Orthorhombic Mn5Cr from first principles

This crystal was modelled from Ti5Cr (Cmmm) by replacing Ti by Mn.

How was it computed?
We optimised the atoms and lattice with plane-wave r2SCAN in VASP, keeping the symmetry. We then ran EV93 (VASP) on the result. For comparison we relaxed it with the machine-learned potential SevenNet-0.

Computing times, on virtual CPUs of a shared AMD EPYC server
Method | k-points | One run
r2SCAN (VASP) | 9×9×13 | 1.9 min on 8 CPUs
EV93 (VASP) | 9×9×13 | 2.5 min on 2 CPUs
SevenNet-0 | n/a | under 1 s on 1 CPU
One run is the wall time to compute the 6-atom cell from scratch, at fixed geometry with those k-points, plus any analysis of its bands, orbitals and charges, which differs between methods.

A machine-learned potential finds that this structure, once disturbed, distorts and gains at least 17 meV per atom. The properties listed below are for a state with no moment on Cr or Mn. The formation energy's elemental references include antiferromagnetic fcc Mn. EV93 is Engel and Vosko's GGA, whose exchange was fitted to atoms' potentials and not to energies. The density of states is a broadened average over interpolated bands, and can be 20% or more from the value at the Fermi level itself. A review of the runs doubts the formation energy from r2SCAN (VASP), as a missing or small moment may come from starting with too little spin, or none.

Where are the atoms?
The crystal is orthorhombic (Cmmm). Its primitive cell in extended XYZ format, in Å:
6
Lattice="0 -5.9137 -1.9496 0 5.9137 -1.9496 2.7616 0 0" pbc="T T T"
Mn 0 0 0
Mn 0 -1.876 -1.95
Mn 0 1.876 -1.95
Mn 1.381 -3.851 -1.95
Mn 1.381 3.851 -1.95
Cr 1.381 0 -1.95

What does the calculation predict?
Method | Formation energy (eV/atom) | Volume per atom (Å³) | Density of states at E_F (states/eV per atom)
r2SCAN | 0.495 | 10.61 | 1.36
SevenNet-0 | 0.008 | 10.98 | n/a
EV93 | n/a | n/a | 1.48

It has no band gap in r2SCAN, and the states at the Fermi level are mainly Mn d.

What is known of its stability?
At 0 K, SevenNet-0 finds almost no stiffness against one strain. In r2SCAN it is unstable against its elements.